Relaxed structures: GeSi7

In GeSi7, every Ge atom was replaced by C or Sn. Each began in the structure of GeSi7, and the atoms and the lattice relaxed within its symmetry.

GeSi7 (Pm), relaxed in PBE (GPAW):
{"group": "Pm", "cell": {"a": 6.408, "b": 3.879, "c": 6.717, "beta": 90.0}, "sites": [["Ge", "1a", 0.0638, 0, 0.6664], ["Si", "1a", 0.4438, 0, 0.6665], ["Si", "1a", 0.5624, 0, 0.3319], ["Si", "1a", 0.9348, 0, 0.3282], ["Si", "1b", 0.0625, 0.5, 0.1669], ["Si", "1b", 0.4353, 0.5, 0.1669], ["Si", "1b", 0.5631, 0.5, 0.8348], ["Si", "1b", 0.9344, 0.5, 0.8384]]}

GeSi7 (Pm), relaxed in LAK (VASP):
{"group": "Pm", "cell": {"a": 6.404, "b": 3.871, "c": 6.706, "beta": 90.01}, "sites": [["Ge", "1a", 0.9364, 0, 0.3336], ["Si", "1a", 0.0654, 0, 0.6723], ["Si", "1a", 0.4373, 0, 0.6679], ["Si", "1a", 0.556, 0, 0.3335], ["Si", "1b", 0.0661, 0.5, 0.1612], ["Si", "1b", 0.4365, 0.5, 0.165], ["Si", "1b", 0.5648, 0.5, 0.8331], ["Si", "1b", 0.9374, 0.5, 0.8334]]}

CSi7 (Pm), relaxed in PBE (GPAW):
{"group": "Pm", "cell": {"a": 6.065, "b": 3.645, "c": 6.372, "beta": 90.42}, "sites": [["C", "1a", 0.94, 0, 0.6668], ["Si", "1a", 0.0451, 0, 0.3766], ["Si", "1a", 0.4311, 0, 0.3483], ["Si", "1a", 0.618, 0, 0.666], ["Si", "1b", 0.0445, 0.5, 0.7984], ["Si", "1b", 0.4412, 0.5, 0.8149], ["Si", "1b", 0.5469, 0.5, 0.1618], ["Si", "1b", 0.9333, 0.5, 0.1673]]}

SnSi7 (Pm), relaxed in PBE (GPAW):
{"group": "Pm", "cell": {"a": 6.535, "b": 3.947, "c": 6.86, "beta": 90.01}, "sites": [["Si", "1a", 0.0714, 0, 0.6858], ["Si", "1a", 0.4384, 0, 0.6725], ["Si", "1a", 0.5374, 0, 0.3349], ["Si", "1b", 0.0747, 0.5, 0.1455], ["Si", "1b", 0.4364, 0.5, 0.1614], ["Si", "1b", 0.5691, 0.5, 0.8331], ["Si", "1b", 0.9386, 0.5, 0.8319], ["Sn", "1a", 0.934, 0, 0.3348]]}

SnSi7 (Pm), relaxed in LDA (VASP):
{"group": "Pm", "cell": {"a": 6.46, "b": 3.897, "c": 6.779, "beta": 90.01}, "sites": [["Si", "1a", 0.0718, 0, 0.6863], ["Si", "1a", 0.4385, 0, 0.6728], ["Si", "1a", 0.5367, 0, 0.3352], ["Si", "1b", 0.0752, 0.5, 0.1447], ["Si", "1b", 0.4369, 0.5, 0.1612], ["Si", "1b", 0.5694, 0.5, 0.8331], ["Si", "1b", 0.938, 0.5, 0.8315], ["Sn", "1a", 0.9335, 0, 0.3352]]}

SnSi7 (Pm), relaxed in LAK (VASP):
{"group": "Pm", "cell": {"a": 6.544, "b": 3.946, "c": 6.863, "beta": 90.02}, "sites": [["Si", "1a", 0.072, 0, 0.6861], ["Si", "1a", 0.4385, 0, 0.6727], ["Si", "1a", 0.5366, 0, 0.335], ["Si", "1b", 0.0748, 0.5, 0.1444], ["Si", "1b", 0.4348, 0.5, 0.1617], ["Si", "1b", 0.5697, 0.5, 0.8338], ["Si", "1b", 0.9397, 0.5, 0.8322], ["Sn", "1a", 0.9338, 0, 0.3341]]}

SnSi7 (Pm), held on the lattice of GeSi7, relaxed in PBE (GPAW):
{"group": "Pm", "cell": {"a": 6.406, "b": 3.88, "c": 6.717, "beta": 90.01}, "sites": [["Si", "1a", 0.072, 0, 0.3134], ["Si", "1a", 0.4388, 0, 0.3268], ["Si", "1a", 0.5362, 0, 0.6647], ["Si", "1b", 0.0752, 0.5, 0.855], ["Si", "1b", 0.4376, 0.5, 0.8387], ["Si", "1b", 0.5694, 0.5, 0.1673], ["Si", "1b", 0.9377, 0.5, 0.1693], ["Sn", "1a", 0.9331, 0, 0.6647]]}
